Relaxed structures: Co4PtNi2

In Co4PtNi2, a fraction x of the Pt atoms was replaced by Pd. Every composition used one cell of 14 atoms with 2 of these sites, and the atoms and the lattice relaxed.

Co4PtNi2 (Cm), spin-polarized, relaxed in r2SCAN (VASP):
{"group": "Cm", "cell": {"a": 4.432, "b": 2.556, "c": 14.429, "beta": 95.83}, "sites": [["Co", "2a", 0.0694, 0.5, 0.7077], ["Co", "2a", 0.2181, 0.5, 0.1555], ["Co", "2a", 0.2817, 0, 0.8444], ["Co", "2a", 0.3563, 0.5, 0.5688], ["Ni", "2a", 0.1438, 0, 0.431], ["Ni", "2a", 0.4304, 0, 0.292], ["Pt", "2a", 0.0002, 0, 0.0007]]}

Co4PtNi2 (Cm), spin-polarized, relaxed in PBEsol (VASP):
{"group": "Cm", "cell": {"a": 4.399, "b": 2.541, "c": 14.246, "beta": 95.9}, "sites": [["Co", "2a", 0.1436, 0, 0.4302], ["Co", "2a", 0.2182, 0.5, 0.156], ["Co", "2a", 0.2817, 0, 0.8448], ["Co", "2a", 0.4305, 0, 0.2922], ["Ni", "2a", 0.07, 0.5, 0.7086], ["Ni", "2a", 0.3561, 0.5, 0.5682], ["Pt", "2a", 0.4999, 0.5, 0]]}

Co8PdPtNi4 (Pm), spin-polarized, relaxed in PBEsol (VASP):
{"group": "Pm", "cell": {"a": 4.375, "b": 2.529, "c": 14.263, "beta": 95.89}, "sites": [["Co", "1a", 0.2828, 0, 0.8452], ["Co", "1a", 0.5692, 0, 0.7081], ["Co", "1a", 0.717, 0, 0.1542], ["Co", "1a", 0.8569, 0, 0.57], ["Co", "1b", 0.0699, 0.5, 0.7082], ["Co", "1b", 0.2191, 0.5, 0.1551], ["Co", "1b", 0.3563, 0.5, 0.5698], ["Co", "1b", 0.7812, 0.5, 0.8441], ["Ni", "1a", 0.1437, 0, 0.4316], ["Ni", "1a", 0.4302, 0, 0.2911], ["Ni", "1b", 0.6441, 0.5, 0.4318], ["Ni", "1b", 0.9298, 0.5, 0.2909], ["Pd", "1a", 0, 0, 0.9999], ["Pt", "1b", 0.5, 0.5, 0]]}

Co4PdNi2 (Cm), spin-polarized, relaxed in r2SCAN (VASP):
{"group": "Cm", "cell": {"a": 4.389, "b": 2.532, "c": 14.472, "beta": 95.81}, "sites": [["Co", "2a", 0.069, 0.5, 0.7083], ["Co", "2a", 0.2182, 0.5, 0.1545], ["Co", "2a", 0.2815, 0, 0.8454], ["Co", "2a", 0.3564, 0.5, 0.569], ["Ni", "2a", 0.144, 0, 0.4308], ["Ni", "2a", 0.4308, 0, 0.2916], ["Pd", "2a", 0, 0, 0.0005]]}

Co4PdNi2 (Cm), spin-polarized, relaxed in PBEsol (VASP):
{"group": "Cm", "cell": {"a": 4.354, "b": 2.515, "c": 14.285, "beta": 95.84}, "sites": [["Co", "2a", 0.0698, 0.5, 0.7085], ["Co", "2a", 0.2178, 0.5, 0.1542], ["Co", "2a", 0.2821, 0, 0.8451], ["Co", "2a", 0.3566, 0.5, 0.5699], ["Ni", "2a", 0.1438, 0, 0.4316], ["Ni", "2a", 0.4298, 0, 0.2907], ["Pd", "2a", 0.0001, 0, 0]]}
